Crystal record: WMo3S4Te4 (P-6m2)

The starting structure is a calculated one from the Alexandria database (agm003210536).

How was it computed?
The geometry is from r2SCAN+D3(BJ) (VASP, 450 eV cutoff) under symmetry constraints. Values from the machine-learned potential SevenNet-0+D3(BJ) and BEEF-vdW (VASP) follow a separate relaxation.

Computing times, on virtual CPUs of a shared Intel Xeon server
Method | k-points | One run
r2SCAN+D3(BJ) (VASP) | 9×9×1 | not given
r2SCAN+D3(BJ) (GPAW) | 9×9×1 | 7.9 min on 8 CPUs
BEEF-vdW (VASP) | 9×9×1 | not given
r2SCAN (VASP) | 9×9×1 | not given
HSE06+D3(BJ) (VASP) | 5×5×1 | not given
SevenNet-0+D3(BJ) | n/a | under 1 s on 1 CPU
One run is the wall time to compute the 12-atom cell from scratch, at fixed geometry with those k-points, plus any analysis of its bands, orbitals and charges, which differs between methods.

The formation energy's elemental references include the S8 molecule. BEEF-vdW is a GGA with nonlocal correlation for dispersion forces, fitted with surface chemistry in mind.

Where are the atoms?
The crystal is hexagonal (P-6m2). Its primitive cell in extended XYZ format, in Å:
12
Lattice="1.667 2.8873 0 1.667 -2.8873 0 0 0 -26.5593" pbc="T T T"
S 1.667 -0.962 -1.509
S 1.667 -0.962 -25.05
S 1.667 -0.962 -11.777
S 1.667 -0.962 -14.782
Mo 0 0 -13.28
Mo 1.667 -0.962 -6.66
Mo 1.667 -0.962 -19.9
Te 0 0 -4.783
Te 0 0 -21.776
Te 0 0 -8.538
Te 0 0 -18.022
W 0 0 0

W has 6 S at 2.45 Å.

What does the calculation predict?
Property | Method and value
Formation energy (eV/atom) | r2SCAN+D3(BJ) gives −0.576, SevenNet-0+D3(BJ) gives −0.611, BEEF-vdW gives −0.473
Volume per atom (Å³) | r2SCAN+D3(BJ) gives 21.31, SevenNet-0+D3(BJ) gives 20.84, BEEF-vdW gives 22.88

It has no band gap in r2SCAN+D3(BJ).

What is known of its stability?
At 0 K, SevenNet-0+D3(BJ) finds a vibration that is very soft or unstable.